Relaxed structures: W2Co2CSe

Films of W2Co2CSe with (100) faces were cut to different thicknesses. Each has the bulk's composition, and bare surfaces. Indices refer to the conventional cell of the ordered crystal (Pmn21). The in-plane lattice was held at the bulk's, and all atoms relaxed.

The (100) surface of W2Co2CSe (Pmn21), 3.8 Å film, relaxed in PBEsol:
12
Lattice="5.5516 0 0 0 6.6965 0 0 0 14.9093" pbc="T T F"
Se 3.338 0.865 5.505
Co 4.304 2.932 6.307
Co 1.25 0.514 6.452
C 0.536 2.34 6.468
W 0.645 4.34 7.085
W 3.233 5.75 7.309
W 2.318 2.402 7.601
W 4.907 0.992 7.824
C 5.016 5.688 8.442
Co 4.301 3.863 8.457
Co 1.247 6.28 8.602
Se 2.213 4.214 9.404

The (100) surface of W2Co2CSe (Pmn21), 5.7 Å film, relaxed in PBEsol:
18
Lattice="5.5516 0 0 0 6.6965 0 0 0 16.8186" pbc="T T F"
Se 2.729 0.834 6.025
Co 4.091 2.789 6.32
Co 0.376 0.739 6.624
C 0.3 2.625 6.644
W 0.903 4.557 6.643
W 4.135 5.671 7.044
W 3.936 1.315 8.409
W 1.364 1.989 8.409
Co 4.993 3.561 8.409
Se 2.769 3.981 8.409
C 0.176 5.369 8.409
Co 1.826 6.277 8.409
W 4.135 5.671 9.775
Co 0.376 0.739 10.194
C 0.3 2.625 10.175
W 0.903 4.557 10.176
Co 4.091 2.789 10.499
Se 2.729 0.834 10.793

The (100) surface of W2Co2CSe (Pmn21), 7.6 Å film, relaxed in PBEsol:
24
Lattice="5.5516 0 0 0 6.6965 0 0 0 18.7279" pbc="T T F"
Se 2.846 1.147 5.887
Co 0.775 0.301 6.579
Co 3.903 3.122 6.635
W 0.784 4.483 6.824
W 4.052 5.703 6.751
C 0.046 2.489 7.019
W 4.448 1.063 8.139
W 1.628 2.03 8.222
C 0.078 5.836 8.29
Se 2.89 4.095 8.411
Co 2.06 6.154 8.474
Co 5.18 3.756 8.818
Co 0.371 0.408 9.909
Se 2.661 0.746 10.317
Co 3.492 2.805 10.254
C 5.474 2.488 10.438
W 3.924 5.379 10.506
W 1.104 4.412 10.589
C 5.505 5.837 11.709
W 4.768 1.135 11.904
W 1.5 2.354 11.977
Co 4.776 3.649 12.149
Co 1.649 6.47 12.093
Se 2.705 4.495 12.841
